Relaxed structures: Sc2Nb2AuAg

Superlattices of Sc2Nb2AuAg and Sc2Ta2AuAg were built with (001) interfaces. Each has n planes of Nb and then n of Ta, and n was varied. Indices refer to the conventional cell of the ordered crystal (Cm). On the tetragonal axes of the simpler crystal in which Ag and Au aren't told apart, (001) is of the type {101}. Each stands free: its atoms and lattice relaxed, so the two kinds of layer share one in-plane lattice. The two pure crystals are given unstrained, in the same structure.

Sc2TaNbAuAg (Cm), 2 + 2 superlattice, relaxed in PBE:
{"group": "Cm", "cell": {"a": 12.909, "b": 3.039, "c": 12.141, "beta": 103.58}, "sites": [["Ag", "2a", 0.4971, 0.5, 0.4989], ["Ag", "2a", 0.4976, 0.5, 0.0002], ["Au", "2a", 0.4954, 0.5, 0.2485], ["Au", "2a", 0.4991, 0.5, 0.7498], ["Nb", "2a", 0.3355, 0, 0.5853], ["Nb", "2a", 0.3377, 0, 0.8329], ["Sc", "2a", 0.1643, 0.5, 0.6671], ["Sc", "2a", 0.1667, 0.5, 0.168], ["Sc", "2a", 0.1669, 0.5, 0.415], ["Sc", "2a", 0.1672, 0.5, 0.9161], ["Ta", "2a", 0.3354, 0, 0.0842], ["Ta", "2a", 0.3372, 0, 0.334]]}
